Relaxed structures from a DFT study of interstitial O in CdSe (P63mc)

They can include metastable forms and reference structures, such as a clean host or a free molecule. Learned potentials proposed many of the starting structures, and made any amorphous part.

A periodic cell (Cd24OSe24, charge -2), relaxed in HSE06:
49
Lattice="8.6326 0 -7.0431 -4.3163 7.476 -7.0431 4.3163 7.476 7.0431" pbc="T T T"
Cd 6.448 8.635 -10.605
Se 2.086 8.705 -7.971
Se 6.523 8.751 -7.961
Se 4.501 5.293 -7.752
Cd 8.494 2.467 -7.09
Cd 4.298 9.888 -7.111
Cd 2.185 6.224 -6.98
Cd -0.081 9.893 -7.021
Cd -2.232 6.213 -6.937
Cd 6.677 6.367 -6.823
Se 4.311 2.561 -4.607
Se 8.886 9.87 -4.583
Se 4.311 9.873 -4.496
Se 6.565 13.81 -4.459
Se 8.646 2.516 -4.424
Se -0.005 9.925 -4.376
Se -2.258 6.121 -4.302
Se 2.194 6.188 -4.32
Se 6.581 6.399 -4.218
Cd 6.401 1.33 -3.602
Cd -0.016 4.99 -3.512
Cd 4.447 4.958 -3.536
Cd 8.709 5.016 -3.545
Cd 2.197 8.699 -3.547
Cd 0.188 12.461 -3.538
Cd 6.613 9.032 -3.363
Cd 8.445 12.226 -3.345
Cd 5.021 12.071 -3.158
O 6.846 11 -2.37
Se 2.07 1.206 -0.867
Se 4.371 4.892 -0.853
Se 8.648 4.913 -0.899
Se 2.194 8.713 -0.91
Se 10.569 8.83 -0.903
Se -0.066 12.537 -0.897
Se 0.044 4.998 -0.839
Se 6.292 8.386 -0.708
Cd 8.124 10.245 -0.551
Se 4.285 12.442 -0.638
Cd 0.044 10.025 -0.119
Cd 2.242 6.216 -0.033
Cd 10.695 6.326 -0.027
Cd 4.341 9.91 0.117
Cd 6.533 5.994 0.285
Se 2.302 6.173 2.623
Se 4.462 9.927 2.763
Se 6.809 6.037 2.877
Cd 6.671 8.611 3.484
Cd 2.297 8.658 3.532

A periodic cell (Cd24OSe24, charge +1, net moment 1 μB), relaxed in DD-RSH-CAM:
49
Lattice="8.6326 0 -7.0431 -4.3163 7.476 -7.0431 4.3163 7.476 7.0431" pbc="T T T"
Cd 4.308 4.976 -10.481
Cd 2.163 8.697 -10.487
Cd 6.471 8.715 -10.503
Se 6.489 8.651 -7.869
Se 4.293 4.99 -7.848
Se 2.217 8.668 -7.849
Cd 4.304 2.499 -7.045
Cd 2.115 6.18 -6.951
Cd 6.508 6.158 -7.007
Cd 4.374 9.913 -6.964
Cd 8.613 9.917 -6.988
Cd 6.39 13.638 -6.977
Cd 8.386 2.353 -6.856
Cd 0.359 10.154 -6.816
Se 4.376 2.514 -4.389
Se 6.501 6.253 -4.362
Se 8.615 9.984 -4.35
Se 8.629 2.491 -4.28
Se -2.15 6.221 -4.272
Se 2.156 6.218 -4.321
Se 0.016 9.972 -4.269
Se 4.318 9.985 -4.323
Se 6.488 13.705 -4.343
Cd 4.353 5.011 -3.523
Cd 8.63 5.005 -3.454
Cd 6.478 8.734 -3.462
Cd 10.758 8.703 -3.536
Cd -0.02 12.485 -3.454
Cd 4.333 12.483 -3.478
Cd 0.021 4.974 -3.428
Cd 2.191 8.703 -3.448
Se 2.547 1.686 -1.262
Se 4.319 5.021 -0.871
Se 10.694 8.62 -0.889
Se 0.015 4.805 -0.793
Se 8.576 4.92 -0.82
Se 2.117 8.656 -0.82
Se 6.42 8.766 -0.808
Se -0.093 12.407 -0.824
Se 4.207 12.568 -0.835
O 1.455 0.802 -0.313
Cd 4.217 10.036 -0.059
Cd 6.464 6.26 0.002
Cd 2.124 6.163 0.052
Cd 1.991 13.575 0.181
Se 4.213 10.022 2.596
Se 2.15 6.212 2.683
Se 6.46 6.192 2.659
Cd 6.416 8.753 3.039

A periodic cell (Cd24OSe24), relaxed in DD-RSH-CAM:
49
Lattice="8.6326 0 -7.0431 -4.3163 7.476 -7.0431 4.3163 7.476 7.0431" pbc="T T T"
Cd 2.154 8.713 -10.525
Se 6.412 8.747 -8.25
Se 2.158 8.727 -7.888
Se 4.247 4.977 -7.806
Cd 6.378 6.403 -7.122
Cd 4.388 9.933 -7.098
Cd 8.463 9.879 -7.105
Cd 8.387 2.71 -6.988
Cd 2.08 6.248 -6.98
Cd 6.45 13.718 -6.999
Cd 4.278 2.498 -6.923
O -2.192 7.977 -6.552
Se 6.488 6.227 -4.454
Se 8.578 2.523 -4.383
Se 4.334 9.929 -4.43
Se 8.575 9.91 -4.436
Se 0.039 9.965 -4.416
Se 6.46 13.699 -4.354
Se 4.27 2.468 -4.28
Se 2.155 6.242 -4.345
Se -2.195 5.923 -4.182
Cd -2.174 8.537 -4.218
Cd 4.349 5.011 -3.549
Cd 8.638 5.013 -3.493
Cd 2.181 8.735 -3.474
Cd 6.456 8.67 -3.484
Cd 10.757 8.762 -3.507
Cd -0.05 12.422 -3.485
Cd 4.331 12.393 -3.509
Cd 0.092 4.913 -3.419
Cd 8.5 12.329 -3.39
Se 4.35 5.167 -0.899
Se -0.082 12.418 -0.854
Se 4.304 12.423 -0.858
Se 8.611 4.994 -0.845
Se -0.041 5.156 -0.812
Se 10.723 8.737 -0.85
Se 2.132 8.789 -0.831
Se 6.466 8.76 -0.841
Se 2.131 1.733 -0.749
Cd 4.503 2.731 0.016
Cd 2.162 6.302 0.046
Cd 6.516 6.299 0.066
Cd 4.314 9.954 0.088
Cd 2.103 13.312 0.238
Se 6.468 6.163 2.716
Se 2.162 6.257 2.686
Se 4.37 9.904 2.739
Cd 6.483 8.588 3.657

A periodic cell (Cd24OSe24, charge -1, net moment 1 μB), relaxed in DD-RSH-CAM:
49
Lattice="8.6326 0 -7.0431 -4.3163 7.476 -7.0431 4.3163 7.476 7.0431" pbc="T T T"
O 4.3 7.39 -13.295
Cd 4.323 5.092 -10.567
Cd 2.21 8.705 -10.52
Cd 6.476 8.696 -10.519
Se 4.257 5.057 -7.898
Se 2.205 8.744 -7.867
Se 6.461 8.661 -7.867
Cd 8.601 9.96 -7.068
Cd 8.616 2.107 -6.987
Cd 6.508 6.147 -7.025
Cd 2.056 6.234 -7.016
Cd 4.357 10.022 -7.011
Cd -2.386 6.388 -6.914
Cd 6.655 13.857 -6.911
Se 4.404 2.515 -4.447
Se 2.173 6.201 -4.355
Se 6.54 6.252 -4.365
Se -0.01 9.96 -4.407
Se 4.302 9.978 -4.354
Se 8.619 10.056 -4.426
Se 8.663 2.511 -4.324
Se -2.044 6.19 -4.262
Se 6.368 13.675 -4.259
Cd 4.376 4.992 -3.535
Cd 2.141 8.708 -3.525
Cd 6.502 8.761 -3.526
Cd 0.072 4.904 -3.375
Cd 8.692 4.995 -3.449
Cd 4.229 12.439 -3.375
Se 2.299 1.304 -0.996
Se 10.63 8.772 -1.005
Se -0.023 12.396 -0.977
Se 4.361 5.022 -0.887
Se 2.112 8.666 -0.874
Se 6.405 8.755 -0.877
Se -0.01 4.777 -0.757
Se 8.76 5.038 -0.811
Se 4.157 12.516 -0.753
Cd 8.559 10.037 -0.05
Cd 4.372 2.538 -0.006
Cd 2.114 6.148 -0.039
Cd 6.555 6.239 -0.044
Cd 4.231 9.994 -0.007
Se 6.48 6.225 2.604
Se 2.16 6.255 2.602
Se 4.357 9.944 2.633
Cd 6.564 8.724 3.432
Cd 2.143 8.759 3.428
Cd 4.31 5 3.456

A periodic cell (Cd24OSe24, charge -2), relaxed in DD-RSH-CAM:
49
Lattice="8.6326 0 -7.0431 -4.3163 7.476 -7.0431 4.3163 7.476 7.0431" pbc="T T T"
Cd 6.445 8.632 -10.606
Se 2.084 8.705 -7.973
Se 6.524 8.751 -7.963
Se 4.505 5.296 -7.752
Cd 8.491 2.466 -7.092
Cd 4.299 9.886 -7.113
Cd 2.187 6.223 -6.982
Cd -0.082 9.893 -7.021
Cd -2.234 6.213 -6.936
Cd 6.679 6.369 -6.82
Se 4.31 2.563 -4.621
Se 8.885 9.869 -4.583
Se 4.314 9.874 -4.498
Se 6.566 13.809 -4.459
Se 8.644 2.518 -4.425
Se -0.006 9.924 -4.374
Se -2.266 6.115 -4.299
Se 2.193 6.187 -4.32
Se 6.581 6.408 -4.213
Cd 6.398 1.33 -3.605
Cd -0.019 4.989 -3.513
Cd 4.448 4.96 -3.54
Cd 8.708 5.019 -3.546
Cd 2.199 8.699 -3.547
Cd 0.193 12.461 -3.537
Cd 6.613 9.042 -3.355
Cd 8.437 12.22 -3.34
Cd 5.03 12.065 -3.151
O 6.847 11 -2.367
Se 2.067 1.206 -0.869
Se 4.374 4.891 -0.855
Se 8.649 4.911 -0.9
Se 2.193 8.714 -0.909
Se 10.559 8.835 -0.9
Se -0.07 12.54 -0.899
Se 0.045 4.997 -0.839
Se 6.292 8.381 -0.707
Cd 8.117 10.25 -0.556
Se 4.283 12.444 -0.634
Cd 0.043 10.028 -0.12
Cd 2.244 6.216 -0.035
Cd 10.693 6.33 -0.027
Cd 4.343 9.91 0.116
Cd 6.537 5.991 0.288
Se 2.306 6.172 2.623
Se 4.465 9.924 2.764
Se 6.824 6.029 2.884
Cd 6.675 8.608 3.481
Cd 2.296 8.658 3.535
